Relaxed structures: SiO2

The outermost plane of O on both faces of a (110) film of SiO2 was replaced by S or Se. The film has 24 atoms in its cell. They relaxed, at the in-plane lattice that an earlier step gave it.

A (110) film of SiO2, about 12 Å thick, relaxed in PBE (VASP):
24
Lattice="2.6935 0 0 0 5.9871 0 0 0 24.2938" pbc="T T F"
O 0 0 6.427
Si 1.347 0 7.43
O 1.347 1.891 7.528
O 1.347 4.096 7.528
Si 0 2.994 7.818
O 0 0 8.76
O 0 2.994 9.524
Si 0 0 10.521
O 1.347 1.166 10.626
O 1.347 4.821 10.626
Si 1.347 2.994 10.731
O 0 2.994 11.841
O 0 0 12.453
Si 1.347 0 13.563
O 1.347 1.828 13.668
O 1.347 4.159 13.668
Si 0 2.994 13.773
O 0 0 14.77
O 0 2.994 15.533
Si 0 0 16.476
O 1.347 1.103 16.766
O 1.347 4.885 16.766
Si 1.347 2.994 16.864
O 0 2.994 17.867

A (110) film of SiO2, about 12 Å thick, with S for the outermost O, relaxed in PBE (VASP):
24
Lattice="2.6935 0 0 0 5.9871 0 0 0 24.4387" pbc="T T F"
S 0 0 5.908
Si 1.347 0 7.509
O 1.347 1.892 7.674
O 1.347 4.095 7.674
Si 0 2.994 7.913
O 0 0 8.78
O 0 2.994 9.631
Si 0 0 10.587
O 1.347 1.159 10.679
O 1.347 4.828 10.679
Si 1.347 2.994 10.808
O 0 2.994 11.931
O 0 0 12.507
Si 1.347 0 13.631
O 1.347 1.834 13.759
O 1.347 4.153 13.759
Si 0 2.994 13.852
O 0 0 14.808
O 0 2.994 15.659
Si 0 0 16.526
O 1.347 1.102 16.765
O 1.347 4.885 16.765
Si 1.347 2.994 16.93
S 0 2.994 18.531

A (110) film of SiO2, about 12 Å thick, with Se for the outermost O, relaxed in PBE (VASP):
24
Lattice="2.6935 0 0 0 5.9871 0 0 0 24.4387" pbc="T T F"
Se 0 0 5.59
Si 1.347 0 7.578
O 1.347 1.876 7.671
O 1.347 4.111 7.671
Si 0 2.994 7.859
O 0 0 8.791
O 0 2.994 9.612
Si 0 0 10.634
O 1.347 1.158 10.688
O 1.347 4.829 10.688
Si 1.347 2.994 10.78
O 0 2.994 11.919
O 0 0 12.52
Si 1.347 0 13.659
O 1.347 1.836 13.75
Si 0 2.994 13.804
O 1.347 4.152 13.75
O 0 0 14.826
O 0 2.994 15.647
Si 0 0 16.579
O 1.347 1.117 16.768
O 1.347 4.87 16.768
Si 1.347 2.994 16.861
Se 0 2.994 18.848
